Relaxed structures: NbVAu8

In NbVAu8, every Au atom was replaced by Cu, Pd, Ag or Pt. Each began in the structure of NbVAu8, and the atoms and the lattice relaxed within its symmetry.

NbVAu8 (Cmmm), spin-polarized, relaxed in r2SCAN (our DFT code):
{"group": "Cmmm", "cell": {"a": 4.109, "b": 20.434, "c": 4.11}, "sites": [["Au", "4i", 0, 0.1988, 0], ["Au", "4i", 0, 0.4054, 0], ["Au", "4j", 0, 0.0946, 0.5], ["Au", "4j", 0, 0.3012, 0.5], ["Nb", "2c", 0, 0.5, 0.5], ["V", "2a", 0, 0, 0]]}

NbVAu8 (Cmmm), spin-polarized, relaxed in PBEsol (our DFT code):
{"group": "Cmmm", "cell": {"a": 4.025, "b": 20.467, "c": 4.031}, "sites": [["Au", "4i", 0, 0.1984, 0], ["Au", "4i", 0, 0.4055, 0], ["Au", "4j", 0, 0.0945, 0.5], ["Au", "4j", 0, 0.3011, 0.5], ["Nb", "2c", 0, 0.5, 0.5], ["V", "2a", 0, 0, 0]]}

NbVAu8 (Cmmm), spin-polarized, relaxed in r2SCAN+D3(BJ) (our DFT code):
{"group": "Cmmm", "cell": {"a": 4.08, "b": 20.339, "c": 4.08}, "sites": [["Au", "4i", 0, 0.1988, 0], ["Au", "4i", 0, 0.4051, 0], ["Au", "4j", 0, 0.0949, 0.5], ["Au", "4j", 0, 0.3011, 0.5], ["Nb", "2c", 0, 0.5, 0.5], ["V", "2a", 0, 0, 0]]}

NbVAu8 (Cmmm), spin-polarized, relaxed in SCAN+rVV10 (VASP):
{"group": "Cmmm", "cell": {"a": 4.082, "b": 20.061, "c": 4.076}, "sites": [["Au", "4i", 0, 0.1987, 0], ["Au", "4i", 0, 0.4055, 0], ["Au", "4j", 0, 0.0945, 0.5], ["Au", "4j", 0, 0.3012, 0.5], ["Nb", "2c", 0, 0.5, 0.5], ["V", "2a", 0, 0, 0]]}

NbVAu8 (Cmmm), spin-polarized, relaxed in HSE06 (our DFT code):
{"group": "Cmmm", "cell": {"a": 4.138, "b": 20.232, "c": 4.136}, "sites": [["Au", "4i", 0, 0.1991, 0], ["Au", "4i", 0, 0.4051, 0], ["Au", "4j", 0, 0.0949, 0.5], ["Au", "4j", 0, 0.3014, 0.5], ["Nb", "2c", 0, 0.5, 0.5], ["V", "2a", 0, 0, 0]]}

NbVCu8 (Cmmm), relaxed in PBEsol (our DFT code):
{"group": "Cmmm", "cell": {"a": 3.608, "b": 18.683, "c": 3.593}, "sites": [["Cu", "4i", 0, 0.2031, 0], ["Cu", "4i", 0, 0.3916, 0], ["Cu", "4j", 0, 0.1083, 0.5], ["Cu", "4j", 0, 0.2968, 0.5], ["Nb", "2c", 0, 0.5, 0.5], ["V", "2a", 0, 0, 0]]}

NbVCu8 (Cmmm), relaxed in HSE06 (our DFT code):
{"group": "Cmmm", "cell": {"a": 3.65, "b": 19.186, "c": 3.618}, "sites": [["Cu", "4i", 0, 0.2026, 0], ["Cu", "4i", 0, 0.3923, 0], ["Cu", "4j", 0, 0.1075, 0.5], ["Cu", "4j", 0, 0.2971, 0.5], ["Nb", "2c", 0, 0.5, 0.5], ["V", "2a", 0, 0, 0]]}

NbVPd8 (Cmmm), relaxed in PBEsol (our DFT code):
{"group": "Cmmm", "cell": {"a": 3.871, "b": 19.569, "c": 3.858}, "sites": [["Nb", "2c", 0, 0.5, 0.5], ["Pd", "4i", 0, 0.1994, 0], ["Pd", "4i", 0, 0.4034, 0], ["Pd", "4j", 0, 0.0966, 0.5], ["Pd", "4j", 0, 0.2999, 0.5], ["V", "2a", 0, 0, 0]]}

NbVPd8 (Cmmm), relaxed in HSE06 (our DFT code):
{"group": "Cmmm", "cell": {"a": 3.889, "b": 19.81, "c": 3.877}, "sites": [["Nb", "2c", 0, 0.5, 0.5], ["Pd", "4i", 0, 0.1987, 0], ["Pd", "4i", 0, 0.4047, 0], ["Pd", "4j", 0, 0.0953, 0.5], ["Pd", "4j", 0, 0.3007, 0.5], ["V", "2a", 0, 0, 0]]}

NbVAg8 (Cmmm), relaxed in PBEsol (our DFT code):
{"group": "Cmmm", "cell": {"a": 3.942, "b": 21.207, "c": 3.899}, "sites": [["Ag", "4i", 0, 0.1999, 0], ["Ag", "4i", 0, 0.4006, 0], ["Ag", "4j", 0, 0.0992, 0.5], ["Ag", "4j", 0, 0.2999, 0.5], ["Nb", "2c", 0, 0.5, 0.5], ["V", "2a", 0, 0, 0]]}

NbVPt8 (Cmmm), relaxed in PBEsol (our DFT code):
{"group": "Cmmm", "cell": {"a": 3.873, "b": 19.948, "c": 3.873}, "sites": [["Nb", "2c", 0, 0.5, 0.5], ["Pt", "4i", 0, 0.1992, 0], ["Pt", "4i", 0, 0.4049, 0], ["Pt", "4j", 0, 0.0953, 0.5], ["Pt", "4j", 0, 0.2996, 0.5], ["V", "2a", 0, 0, 0]]}

NbVPt8 (Cmmm), relaxed in r2SCAN+D3(BJ) (our DFT code):
{"group": "Cmmm", "cell": {"a": 3.874, "b": 20.02, "c": 3.871}, "sites": [["Nb", "2c", 0, 0.5, 0.5], ["Pt", "4i", 0, 0.1991, 0], ["Pt", "4i", 0, 0.405, 0], ["Pt", "4j", 0, 0.0951, 0.5], ["Pt", "4j", 0, 0.2996, 0.5], ["V", "2a", 0, 0, 0]]}

NbVPt8 (Cmmm), relaxed in SCAN+rVV10 (VASP):
{"group": "Cmmm", "cell": {"a": 3.84, "b": 19.987, "c": 3.833}, "sites": [["Nb", "2c", 0, 0.5, 0.5], ["Pt", "4i", 0, 0.1989, 0], ["Pt", "4i", 0, 0.405, 0], ["Pt", "4j", 0, 0.0953, 0.5], ["Pt", "4j", 0, 0.299, 0.5], ["V", "2a", 0, 0, 0]]}

NbVPt8 (Cmmm), relaxed in HSE06 (our DFT code):
{"group": "Cmmm", "cell": {"a": 3.871, "b": 20.152, "c": 3.868}, "sites": [["Nb", "2c", 0, 0.5, 0.5], ["Pt", "4i", 0, 0.199, 0], ["Pt", "4i", 0, 0.4056, 0], ["Pt", "4j", 0, 0.0944, 0.5], ["Pt", "4j", 0, 0.3, 0.5], ["V", "2a", 0, 0, 0]]}

NbVPt8 (Cmmm), held on the lattice of NbVAu8, relaxed in r2SCAN (our DFT code):
{"group": "Cmmm", "cell": {"a": 4.109, "b": 20.435, "c": 4.111}, "sites": [["Nb", "2c", 0, 0.5, 0.5], ["Pt", "4i", 0, 0.1992, 0], ["Pt", "4i", 0, 0.4072, 0], ["Pt", "4j", 0, 0.093, 0.5], ["Pt", "4j", 0, 0.2984, 0.5], ["V", "2a", 0, 0, 0]]}

NbVPt8 (Cmmm), held on the lattice of NbVAu8, relaxed in PBEsol (our DFT code):
{"group": "Cmmm", "cell": {"a": 4.026, "b": 20.465, "c": 4.032}, "sites": [["Nb", "2c", 0, 0.5, 0.5], ["Pt", "4i", 0, 0.1992, 0], ["Pt", "4i", 0, 0.4064, 0], ["Pt", "4j", 0, 0.0939, 0.5], ["Pt", "4j", 0, 0.2988, 0.5], ["V", "2a", 0, 0, 0]]}

NbVPt8 (Cmmm), held on the lattice of NbVAu8, relaxed in HSE06 (our DFT code):
{"group": "Cmmm", "cell": {"a": 4.14, "b": 20.229, "c": 4.134}, "sites": [["Nb", "2c", 0, 0.5, 0.5], ["Pt", "4i", 0, 0.1995, 0], ["Pt", "4i", 0, 0.4074, 0], ["Pt", "4j", 0, 0.0926, 0.5], ["Pt", "4j", 0, 0.2994, 0.5], ["V", "2a", 0, 0, 0]]}
